Relaxed structures: Nb3Pt

The amount of Ru in Nb3Pt was varied, by putting it in place of one Pt atom in cells of 32 and 16 atoms. In each cell the atoms and the lattice relaxed.

Ru substituting for Pt in Nb3Pt (Pm-3n), 12.5% Ru, relaxed in r2SCAN:
{"group": "Im-3", "cell": {"a": 10.336}, "sites": [["Nb", "24g", 0, 0.2477, 0.1245], ["Nb", "24g", 0, 0.2506, 0.3751], ["Pt", "6b", 0, 0, 0.5], ["Pt", "8c", 0.25, 0.25, 0.25], ["Ru", "2a", 0, 0, 0]]}

Ru substituting for Pt in Nb3Pt (Pm-3n), 12.5% Ru, relaxed in PBEsol:
{"group": "Im-3", "cell": {"a": 10.259}, "sites": [["Nb", "24g", 0, 0.2479, 0.1244], ["Nb", "24g", 0, 0.2505, 0.3751], ["Pt", "6b", 0, 0, 0.5], ["Pt", "8c", 0.25, 0.25, 0.25], ["Ru", "2a", 0, 0, 0]]}

Ru substituting for Pt in Nb3Pt (Pm-3n), 12.5% Ru, relaxed in HSE06:
{"group": "Im-3", "cell": {"a": 10.296}, "sites": [["Nb", "24g", 0, 0.2473, 0.1248], ["Nb", "24g", 0, 0.2507, 0.3749], ["Pt", "6b", 0, 0, 0.5], ["Pt", "8c", 0.25, 0.25, 0.25], ["Ru", "2a", 0, 0, 0]]}

Ru substituting for Pt in Nb3Pt (Pm-3n), 25% Ru, relaxed in r2SCAN:
{"group": "Fm-3", "cell": {"a": 10.331}, "sites": [["Nb", "48h", 0, 0.2471, 0.1244], ["Pt", "4b", 0, 0, 0.5], ["Pt", "8c", 0.25, 0.25, 0.25], ["Ru", "4a", 0, 0, 0]]}

Ru substituting for Pt in Nb3Pt (Pm-3n), 25% Ru, relaxed in PBEsol:
{"group": "Fm-3", "cell": {"a": 10.253}, "sites": [["Nb", "48h", 0, 0.2476, 0.1243], ["Pt", "4b", 0, 0, 0.5], ["Pt", "8c", 0.25, 0.25, 0.25], ["Ru", "4a", 0, 0, 0]]}

Ru substituting for Pt in Nb3Pt (Pm-3n), 25% Ru, relaxed in HSE06:
{"group": "Fm-3", "cell": {"a": 10.291}, "sites": [["Nb", "48h", 0, 0.2463, 0.1246], ["Pt", "4b", 0, 0, 0.5], ["Pt", "8c", 0.25, 0.25, 0.25], ["Ru", "4a", 0, 0, 0]]}
